Computed properties of Sc3VRu4 (P4/mmm)

The starting structure is a calculated one from the Alexandria database (agm005983694).

The geometry is from r2SCAN (our DFT code, 500 eV cutoff) under symmetry constraints. Single-point runs followed with the hybrid HSE06 (our DFT code). Values from PBEsol (our DFT code) and the machine-learned potential PET-OMat-S follow a separate relaxation.

Computing times, on virtual CPUs of a shared AMD EPYC server
Method | k-points | One run
r2SCAN (our DFT code) | 12×12×3 | 39 s on 1 CPU
r2SCAN (VASP) | 12×12×3 | not given
PBEsol (our DFT code) | 12×12×3 | 28 s on 1 CPU
r2SCAN+SOC (our DFT code) | 12×12×3 | 59 s on 2 CPUs
HSE06 (our DFT code) | 11×11×3 | 29 s on 8 CPUs
PET-OMat-S | n/a | under 1 s on 1 CPU
One run is the wall time to compute the 8-atom cell from scratch, at fixed geometry with those k-points, plus any analysis of its bands, orbitals and charges, which differs between methods.

HSE06 tends to make a metal's bands too wide and its moments too large, so a GGA is often nearer to measurement. The density of states is a broadened average over interpolated bands, and can be 20% or more from the value at the Fermi level itself.

Property | r2SCAN | HSE06 | PBEsol | PET-OMat-S
Formation energy (eV/atom) | −0.561 | n/a | −0.475 | −0.473
Volume per atom (Å³) | 15.50 | n/a | 15.14 | 15.76
Bulk modulus (GPa) | n/a | n/a | 180 | 157
Density of states at E_F (states/eV per atom) | 0.42 | 0.31 | 0.51 | n/a
Shear modulus (GPa) | n/a | n/a | 79 | 66
Debye temperature from elasticity (K) | n/a | n/a | 421 | 388
Highest phonon at Γ (cm⁻¹) | n/a | n/a | 338 | 325

It has no band gap in r2SCAN. It has none in HSE06 either.

At 0 K, PBEsol finds no imaginary vibration at the zone centre.

{"space_group": "P4/mmm (No. 123)", "abc_angstrom": [3.12, 3.12, 12.738], "angles": [90, 90, 90], "sites": [["Sc", "1a", 0, 0, 0], ["Sc", "2g", 0, 0, 0.2517], ["V", "1b", 0, 0, 0.5], ["Ru", "2h", 0.5, 0.5, 0.1285], ["Ru", "2h", 0.5, 0.5, 0.3894]]}